Triclinic CuC4NH3I from first principles

The starting structure is a calculated one from the Open Quantum Materials Database.

Method
HSE06+D3: hybrid DFT (VASP), gave the structure
r2SCAN+D3(BJ): meta-GGA DFT (VASP), relaxed for itself
MACE-MPA-0+D3(BJ): machine-learned potential, relaxed for itself

Computing times, on virtual CPUs of a shared Intel Xeon server
Method | k-points | One run
HSE06+D3 (VASP) | 4×2×2 | 4.3 min on 16 CPUs
r2SCAN+D3(BJ) (VASP) | 5×3×3 | 3.9 min on 6 CPUs
mBEEF (VASP) | 5×3×3 | 11 min on 2 CPUs
MACE-MPA-0+D3(BJ) | n/a | under 1 s on 1 CPU
One run is the wall time to compute the 20-atom cell from scratch, at fixed geometry with those k-points, plus any analysis of its bands, orbitals and charges, which differs between methods. Semilocal runs correct the energies, forces and stresses of HSE06+D3 (VASP) for a coarse k-mesh, and a single run's time leaves them out.

Spin-orbit coupling is left out of the properties listed below, though the crystal holds I. The formation energy's elemental references include diamond-cubic C and the I2 molecule. HSE06+D3 (VASP): In tests on layered crystals, this functional mostly had a layer's own lattice within 1%, but put the layers 2 to 3% too far apart. The HSE06+D3 k-mesh is coarse, which can put its gap about 0.05 eV off.

Structure
data_CuC4NH3I
_symmetry_space_group_name_H-M 'P-1'
_symmetry_Int_Tables_number 2
_cell_length_a 4.31
_cell_length_b 7.719
_cell_length_c 9
_cell_angle_alpha 113.89
_cell_angle_beta 93.51
_cell_angle_gamma 102.35
loop_
_atom_site_label
_atom_site_fract_x
_atom_site_fract_y
_atom_site_fract_z
H1 0.2915 0.162 0.8042
H2 0.668 0.3949 0.0652
H3 0.5976 0.3549 0.3206
C1 0.0118 0.0062 0.9241
C2 0.2637 0.1533 0.92
C3 0.4303 0.2578 0.2078
C4 0.4701 0.2798 0.0623
N1 0.2017 0.1195 0.2157
Cu1 0.1995 0.0938 0.4336
I1 0.1944 0.7277 0.3909

Properties
Property | HSE06+D3 | r2SCAN+D3(BJ) | MACE-MPA-0+D3(BJ)
Band gap (eV) | 2.01 | 0.89 | n/a
Formation energy (eV/atom) | n/a | −0.114 | −0.111
Volume per atom (Å³) | 13.19 | 12.64 | 13.46
Bulk modulus (GPa) | n/a | n/a | 19

In HSE06+D3 the gap is nearly direct; the valence edge is mainly Cu d and I p.

Experiment
The measured band gap is 2.28 eV (Wang et al., 2020), while HSE06+D3 gives 2.01 eV.

Stability
At 0 K, MACE-MPA-0+D3(BJ) finds no imaginary vibration in a supercell of 40 atoms.